Trigonal Hf4VS8Te2 from first principles

Hf4VS8Te2 was built from Hf4ZrS8Te2 (P3m1; itself made from HfS2 by substitution) by replacing Zr by V.

The geometry is from rVV10 (our DFT code, 420 eV cutoff) under symmetry constraints. Single-point runs followed with the hybrid HSE06 (our DFT code) and MVS (VASP).

Computing times, on virtual CPUs of a shared AMD EPYC server
Method | k-points | One run
rVV10 (our DFT code) | 10×10×1 | 80 s on 2 CPUs
MVS (VASP) | 10×10×1 | not given
r2SCAN+rVV10 (our DFT code) | 10×10×1 | 2 min on 2 CPUs
HSE03 (our DFT code) | 6×6×1 | 1.7 min on 6 CPUs
HSE06 (our DFT code) | 10×10×1 | 2.5 min on 16 CPUs
PBEsol+DMFT (w2dynamics) | 10×10×1 | not given
One run is the wall time to compute the 15-atom cell from scratch, at fixed geometry with those k-points, plus any analysis of its bands, orbitals and charges, which differs between methods. DMFT's k-points and times are for primitive cells, which can have fewer atoms, and one run covers its bands and all the iterations of its loop.

The formation energy's elemental references include the S8 molecule. HSE06 tends to make a metal's bands too wide and its moments too large, so a GGA is often nearer to measurement. MVS is the meta-GGA “made very simple”, a forerunner of SCAN. The spins were started parallel, and another order may lie lower. The geometry comes from the rVV10 functional, which tends to make lattice constants too large, by up to about 3%.

The crystal is trigonal (P3m1). Its primitive cell in extended XYZ format, in Å:
15
Lattice="3.6711 0 0 -1.8355 3.1792 0 0 0 30.2548" pbc="T T T"
S 1.836 1.06 4.771
S 1.836 1.06 10.626
S 0 2.119 7.682
S 1.836 1.06 16.475
S 0 2.119 13.534
S 0 2.119 19.389
S 1.836 1.06 28.844
S 0 2.119 25.921
V 0 0 29.932
Te 0 2.119 1.54
Te 1.836 1.06 22.546
Hf 0 0 6.231
Hf 0 0 12.079
Hf 0 0 17.923
Hf 0 0 24.544

At 0 K, rVV10 finds no imaginary vibration at the zone centre, though r2SCAN+rVV10 in our DFT code finds it unstable, with imaginary vibration at the zone centre (down to 47i cm⁻¹).

Property | Method and value
Formation energy (eV/atom) | rVV10 gives −1.374
Spin moment per atom (μB) | rVV10 gives 0.08, HSE06 gives 0.11, MVS gives 0.08
Volume per atom (Å³) | rVV10 gives 23.54
Bulk modulus (GPa) | rVV10 gives 36

It has no band gap in rVV10, and the states at the Fermi level are mainly V d and Hf d. It has none in HSE06 either. Local-orbital PBEsol in the program CP2K has no result, as it didn't converge within the allowed steps. Dynamical mean-field theory (PBEsol+DMFT in w2dynamics; U = 4.9 eV and J = 0.64 eV on V d; a static U of 3 eV on S p and 2 eV on Te p) describes the paramagnet at 600 K. Such results depend on U and J, and some true Mott insulators stay metals. The paramagnet is a metal whose quasiparticles are damped, so its mass enhancement is rough. It has a mass enhancement of 2.7 and unscreened d moments of up to 1.5 μB.